Relaxed structures: InSb

Sheets with different numbers of (001) layers were taken from layered InSb, stacked as in the bulk. Each sheet stands free in vacuum, and its atoms and in-plane lattice relaxed.

A sheet of InSb (P4/nmm), 1 layer, unstable to distortion according to a learned potential, relaxed in PBE+D3(BJ) (VASP):
4
Lattice="4.5923 0 0 0 4.5923 0 0 0 16.6263" pbc="T T F"
Sb 0 2.296 6.432
In 0 0 8.313
In 2.296 2.296 8.313
Sb 2.296 0 10.195

A sheet of InSb (P4/nmm), 2 layers, relaxed in PBE+D3(BJ) (VASP):
8
Lattice="4.7056 0 0 0 4.7056 0 0 0 21.3374" pbc="T T F"
Sb 0 2.353 6.385
In 0 0 8.18
In 2.353 2.353 8.18
Sb 2.353 0 10.063
Sb 0 2.353 11.274
In 0 0 13.157
In 2.353 2.353 13.157
Sb 2.353 0 14.953

A sheet of InSb (P4/nmm), 3 layers, relaxed in PBE+D3(BJ) (VASP):
12
Lattice="4.7476 0 0 0 4.7476 0 0 0 26.0484" pbc="T T F"
Sb 0 2.374 6.353
In 0 0 8.142
In 2.374 2.374 8.142
Sb 2.374 0 10.012
Sb 0 2.374 11.186
In 0 0 13.024
In 2.374 2.374 13.024
Sb 2.374 0 14.862
Sb 0 2.374 16.037
In 0 0 17.906
In 2.374 2.374 17.906
Sb 2.374 0 19.696

A sheet of InSb (P4/nmm), 4 layers, relaxed in PBE+D3(BJ) (VASP):
16
Lattice="4.7771 0 0 0 4.7771 0 0 0 30.7594" pbc="T T F"
Sb 0 2.389 6.379
In 0 0 8.146
In 2.389 2.389 8.146
Sb 2.389 0 10.016
Sb 0 2.389 11.129
In 0 0 12.965
In 2.389 2.389 12.965
Sb 2.389 0 14.777
Sb 0 2.389 15.982
In 0 0 17.795
In 2.389 2.389 17.795
Sb 2.389 0 19.63
Sb 0 2.389 20.744
In 0 0 22.613
In 2.389 2.389 22.613
Sb 2.389 0 24.38
